Crystal record: Ba2ZnAsBi (Cmc21)

This crystal was modelled from Ba2HgAsBi (Cmc21) by replacing Hg by Zn.

r2SCAN: meta-GGA DFT (VASP), gave the structure
PBEsol: plane-wave DFT (GPAW), relaxed for itself
MACE-MPA-0: machine-learned potential, relaxed for itself

Computing times, on virtual CPUs of a shared Intel Xeon server
Method | k-points | One run
r2SCAN (VASP) | 7×7×4 | not given
PBEsol (GPAW) | 7×7×4 | 9.1 min on 8 CPUs
HSE06 (VASP) | 4×4×2 | not given
MACE-MPA-0 | n/a | under 1 s on 1 CPU
One run is the wall time to compute the 10-atom cell from scratch, at fixed geometry with those k-points, plus any analysis of its bands, orbitals and charges, which differs between methods.

The density of states is a broadened average over interpolated bands, and can be 20% or more from the value at the Fermi level itself.

The crystal is orthorhombic, Cmc21 (No. 36), with a = 4.506 Å, b = 18.337 Å, c = 8.441 Å. Its sites are As 4a (0, 0.1463, 0.245); Ba 4a (0, 0.0202, 0.517), 4a (0, 0.2451, 0.918); Zn 4a (0, 0.6216, 0.115); Bi 4a (0, 0.3996, 0.294).

Formation energy (eV/atom): r2SCAN gives −0.994, PBEsol gives −0.803, MACE-MPA-0 gives −0.808
Volume per atom (Å³): r2SCAN gives 34.87, PBEsol gives 33.29, MACE-MPA-0 gives 35.72
Bulk modulus (GPa): MACE-MPA-0 gives 25
Density of states at E_F (states/eV per atom): r2SCAN gives 0.15, PBEsol gives 0.28

It has no band gap in r2SCAN.

At 0 K, MACE-MPA-0 finds no imaginary vibration in a supercell of 20 atoms.